Relaxed structures: HgZn2Te3

In HgZn2Te3, one Hg atom in 4 was replaced by Ga or Ag. All runs used one cell of 24 atoms, in which the atoms and the lattice relaxed.

Ga substituting for Hg in HgZn2Te3 (C2), 1 in 4, relaxed in r2SCAN (VASP):
24
Lattice="0 -8.5616 0 -7.7262 -4.2808 0.2018 0.2622 4.2808 -10.0966" pbc="T T T"
Zn -1.525 -3.371 -8.467
Zn -1.597 1 -8.483
Zn -5.403 -5.478 -8.335
Zn -5.442 -1.142 -8.319
Te -1.888 -5.452 -6.863
Te -1.825 -1.163 -6.896
Te -5.726 -3.306 -6.769
Te -5.602 -7.574 -6.717
Hg 0.126 -5.778 -5.072
Hg -3.732 -3.632 -4.947
Ga -3.732 -0.038 -4.947
Hg -7.59 -5.778 -4.823
Te -1.862 -7.574 -3.178
Te -1.738 -3.306 -3.126
Te -5.639 -9.725 -2.999
Te -5.576 -5.452 -3.031
Zn -2.061 -5.478 -1.56
Zn -2.022 -1.142 -1.576
Zn -5.867 -7.562 -1.412
Zn -5.939 -3.371 -1.427
Te 0 -6.487 0
Te 0 -2.196 0
Te -3.862 -8.648 0.102
Te -3.865 -4.368 0.1

Ga substituting for Hg in HgZn2Te3 (C2), 1 in 4, relaxed in PBEsol (VASP):
24
Lattice="0 -8.505 0 -7.5858 -4.2525 0.1146 0.1481 4.2525 -9.922" pbc="T T T"
Te -3.63 -4.303 -9.863
Zn -5.403 -5.437 -8.257
Zn -1.591 -3.351 -8.313
Zn -1.678 0.98 -8.339
Zn -5.439 -1.157 -8.225
Te -1.942 -1.153 -6.765
Te -5.661 -7.512 -6.665
Te -1.979 -5.421 -6.738
Te -5.75 -3.288 -6.687
Hg 0.066 -5.82 -4.968
Ga -3.719 -8.391 -4.904
Hg -3.719 -3.667 -4.904
Hg -7.504 -5.82 -4.839
Te -1.776 -7.512 -3.142
Te -5.459 -5.421 -3.07
Te -1.687 -3.288 -3.12
Te -5.496 -9.658 -3.042
Zn -2.035 -5.437 -1.551
Zn -1.998 -1.157 -1.582
Zn -5.76 -7.525 -1.468
Zn -5.847 -3.351 -1.495
Te 0 -6.407 0
Te 0 -2.165 0
Te -3.808 -4.303 0.055

Ag substituting for Hg in HgZn2Te3 (C2), 1 in 4, relaxed in r2SCAN (VASP):
24
Lattice="0 -8.541 0 -7.764 -4.2705 0.1126 0.1513 4.2705 -9.9556" pbc="T T T"
Te -3.717 -4.356 -9.895
Zn -1.713 0.951 -8.373
Zn -5.532 -5.508 -8.271
Zn -1.66 -3.328 -8.337
Zn -5.617 -1.154 -8.279
Te -1.968 -5.45 -6.772
Te -1.956 -1.143 -6.752
Te -5.774 -7.597 -6.688
Te -5.832 -3.313 -6.728
Ag -3.806 -8.234 -4.921
Hg -7.644 -5.827 -4.902
Hg 0.031 -5.827 -4.941
Hg -3.806 -3.613 -4.921
Te -1.839 -7.597 -3.155
Te -5.657 -9.684 -3.091
Te -5.644 -5.45 -3.071
Te -1.781 -3.313 -3.115
Zn -2.08 -5.508 -1.572
Zn -1.995 -1.154 -1.564
Zn -5.9 -7.59 -1.47
Zn -5.952 -3.328 -1.506
Te 0 -6.441 0
Te 0 -2.215 0
Te -3.895 -4.356 0.052

Ag substituting for Hg in HgZn2Te3 (C2), 1 in 4, relaxed in PBEsol (VASP):
24
Lattice="0 -8.4687 0 -7.6661 -4.2343 0.0715 0.0994 4.2343 -9.7621" pbc="T T T"
Te -3.721 -4.286 -9.719
Zn -1.682 -3.297 -8.173
Zn -1.733 0.943 -8.208
Zn -5.503 -5.468 -8.137
Zn -5.579 -1.151 -8.15
Te -5.762 -7.534 -6.558
Te -2.026 -5.399 -6.629
Te -5.839 -3.283 -6.615
Te -2.01 -1.129 -6.609
Hg 0.013 -5.825 -4.852
Ag -3.783 -8.166 -4.845
Hg -7.58 -5.825 -4.839
Hg -3.783 -3.598 -4.845
Te -5.557 -9.598 -3.081
Te -1.805 -7.534 -3.132
Te -5.541 -5.399 -3.062
Te -1.728 -3.283 -3.076
Zn -2.064 -5.468 -1.553
Zn -5.833 -7.526 -1.482
Zn -5.885 -3.297 -1.517
Zn -1.988 -1.151 -1.541
Te 0 -6.363 0
Te -3.846 -4.286 0.029
Te 0 -2.17 0
